Cd2OTe (Pnma)

This crystal was modelled from Cd2OS (Pnma) by replacing S by Te.

Method
We optimised the atoms and lattice with plane-wave r2SCAN in our DFT code, keeping the symmetry. For comparison we relaxed it with the hybrid HSE06 (our DFT code) and PBEsol (our DFT code).

Computing times, on virtual CPUs of a shared AMD EPYC server
Method | k-points | One run
r2SCAN (our DFT code) | 4×7×2 | 82 s on 2 CPUs
r2SCAN (VASP) | 4×7×2 | not given
PBEsol (our DFT code) | 4×7×2 | 84 s on 1 CPU
HSE06 (our DFT code) | 3×5×2 | 72 s on 4 CPUs
PBE0-1/3 (our DFT code) | 3×5×2 | 70 s on 4 CPUs
One run is the wall time to compute the 16-atom cell from scratch, at fixed geometry with those k-points, plus any analysis of its bands, orbitals and charges, which differs between methods. Semilocal runs correct the energies, forces and stresses of HSE06 (our DFT code) and PBE0-1/3 (our DFT code) for a coarse k-mesh, and a single run's time leaves them out.

A machine-learned potential finds that this structure, once disturbed, distorts and gains at least 24 meV per atom.

Structure
The crystal is orthorhombic (Pnma). Its primitive cell in extended XYZ format, in Å:
16
Lattice="6.3962 0 0 0 3.9976 0 0 0 14.185" pbc="T T T"
O 4.918 0.999 11.823
O 1.478 2.998 2.362
O 4.676 2.998 4.731
O 1.72 0.999 9.454
Te 4.717 0.999 1.125
Te 1.679 2.998 13.06
Te 4.877 2.998 8.218
Te 1.519 0.999 5.967
Cd 3.831 0.999 9.97
Cd 2.565 2.998 4.215
Cd 5.763 2.998 2.878
Cd 0.633 0.999 11.307
Cd 5.006 0.999 5.817
Cd 1.39 2.998 8.368
Cd 4.588 2.998 12.909
Cd 1.808 0.999 1.276

Properties
Formation energy (eV/atom): r2SCAN gives −0.742, HSE06 gives −0.659, PBEsol gives −0.588
Volume per atom (Å³): r2SCAN gives 22.67, HSE06 gives 22.87, PBEsol gives 22.17
Bulk modulus (GPa): PBEsol gives 58
Shear modulus (GPa): PBEsol gives 9
Debye temperature from elasticity (K): PBEsol gives 136

It has no band gap in r2SCAN. It has none in HSE06 either. r2SCAN+rVV10 in our DFT code has no result, as its relaxation didn't settle in 14 steps.

Stability
At 0 K, PBEsol finds no imaginary vibration at the zone centre, though the machine-learned potential SevenNet-l3i5 finds a vibration that is very soft or unstable.